Magnetic moments of AgV6O15F (Amm2)

The starting structure is that of NaNb6O15F (Amm2), with Nb replaced by V, and Na replaced by Ag.

Method
VASP relaxed the atoms and the lattice in PBE+U, with PBE PAW potentials (O, F, V_pv, Ag), a 520 eV cutoff, Gaussian smearing of 0.05 eV, U = 3.25 eV on V d and 6×3×3 k-points along the computed cell's own vectors. r2SCAN was run once at that geometry, with no U, from the same starting spins. The spins are collinear and spin–orbit coupling is left out, so no moment has an orbital part. An atom's moment is the part within a sphere round it, so the atoms' moments needn't add up to the cell's.

Computing times, on virtual CPUs of a shared Intel Xeon server
Method | k-points | Work | Runs | Total CPU time
PBE+U (VASP) | 6×3×3 | 1 cell of 23 atoms, relaxed | 4 | 5.1 h
r2SCAN (VASP) | 6×3×3 | 1 cell of 23 atoms, fixed geometry | 1 | 2.3 h
A total includes any relaxation, mostly from another method's geometry, and further runs for band edges, spin states, other properties or references, whose cells and meshes can differ.

A machine-learned potential finds that the relaxed structure, once disturbed, distorts and gains about 56 meV per atom or more. In a metal, r2SCAN tends to overstate moments. The PBE+U formation energy is against the pure elements, each relaxed by the same method but with no U on V. It includes the fitted corrections of Wang et al. (2021) that the Materials Project uses: −0.687 eV for each O, −0.462 eV for each F and −1.700 eV for each V. In a test on known compounds, such values lay typically 0.05 eV per atom from measured enthalpies, and over 0.18 in one case of ten. It doesn't show whether the crystal is stable against other compounds.

Structure
The crystal is orthorhombic (Amm2). Its 23-atom cell in fractional coordinates:
a, b, c = 3.668, 8.763, 8.763 Å; α, β, γ = 70.72°, 90°, 90°
O 0.5 0.3655 0.0066
O 0 0.4811 0.4811
O 0 0.1399 0.1399
O 0 0.4601 0.1708
O 0 0.1708 0.4601
O 0 0.2361 0.8591
O 0 0.8591 0.2361
O 0.5 0.7834 0.7834
O 0.5 0.2701 0.6347
O 0.5 0.6347 0.2701
O 0.5 0.0066 0.3655
O 0 0.8232 0.5587
O 0 0.0149 0.7702
O 0 0.7702 0.0149
O 0 0.5587 0.8232
F 0.5 0.9941 0.9941
V 0 0.9804 0.3777
V 0 0.6051 0.2581
V 0 0.2581 0.6051
V 0 0.8046 0.8046
V 0 0.0153 0.0153
V 0 0.3777 0.9804
Ag 0.5 0.6024 0.6024

Spin moments in μB, in the same order of atoms:
PBE+U: −0.05 −0.01 −0.06 −0.01 −0.01 −0.07 −0.07 −0.02 −0.02 −0.02 −0.05 −0.02 −0.02 −0.02 −0.02 0.00 0.06 0.02 0.02 0.02 0.38 0.06 −0.02
r2SCAN: 0.00 0.00 0.00 0.00 0.00 0.00 0.00 0.00 0.00 0.00 0.00 0.00 0.00 0.00 0.00 0.00 0.00 0.00 0.00 0.00 0.00 0.00 0.00

Results
Net spin moment of the 23-atom cell: PBE+U gives 0.03 μB, r2SCAN gives 0.00 μB
Formation energy: PBE+U gives −2.080 eV/atom
Volume: PBE+U gives 11.56 Å³ per atom

In PBE+U the state given has parallel spins, and no gap or one of under 0.1 eV. Its spins started with sizes of 3 μB on V. The crystal was relaxed from a start with parallel spins. No other order was tried, so the true one is left open. The relaxation kept the symmetry of the atoms and their starting spins. Any distortions of under 0.02 Å were then averaged out.